Crystal record: CuMn2GeO6 (R3)

CuMn2GeO6 was built from MgMn2SnO6 (R3) by replacing Sn by Ge, then replacing Mg by Cu.

Structure relaxed by r2SCAN in the program VASP. Relaxed separately: PBEsol (VASP) and the machine-learned potential PET-OMat-S.

Computing times, on virtual CPUs of a shared Intel Xeon server
Method | k-points | One run
r2SCAN (VASP) | 8×8×8 | 8.2 min on 16 CPUs
PBEsol (VASP) | 8×8×8 | 3.6 min on 8 CPUs
PET-OMat-S | n/a | under 1 s on 1 CPU
One run is the wall time to compute the 10-atom cell from scratch, at fixed geometry with those k-points, plus any analysis of its bands, orbitals and charges, which differs between methods.

r2SCAN tends to overstate a metal's moments. r2SCAN often misses the gap of magnetic compounds like this one. The formation energy's elemental references include antiferromagnetic fcc Mn. Bulk CuMn2GeO6 was computed with one antiparallel order, which can lower its symmetry. At its relaxed geometry under PBEsol, the parallel order ends about 15 meV per magnetic atom higher, and no other order was tried.

Property | r2SCAN | PBEsol | PET-OMat-S
Formation energy (eV/atom) | −1.714 | −1.489 | n/a
Spin moment per atom (μB) | 0.10 | 0.10 | n/a
Volume per atom (Å³) | 9.90 | 9.62 | 10.47
Bulk modulus (GPa) | n/a | n/a | 150

It has no band gap in r2SCAN, and the states at the Fermi level are mainly Cu d, Mn d and O p. PBEsol+DMFT in the program w2dynamics has no result, as it moved more charge than its fixed density allows.

At 0 K, PET-OMat-S finds no imaginary vibration in a supercell of 80 atoms.

data_CuMn2GeO6
_symmetry_space_group_name_H-M 'R3'
_symmetry_Int_Tables_number 146
_cell_length_a 4.958
_cell_length_b 4.958
_cell_length_c 13.947
_cell_angle_alpha 90
_cell_angle_beta 90
_cell_angle_gamma 120
loop_
_atom_site_label
_atom_site_fract_x
_atom_site_fract_y
_atom_site_fract_z
O1 0.0236 0.3197 0.1171
O2 0.3058 0.3497 0.2691
Cu1 0 0 0.9961
Mn1 0 0 0.202
Mn2 0 0 0.717
Ge1 0 0 0.5149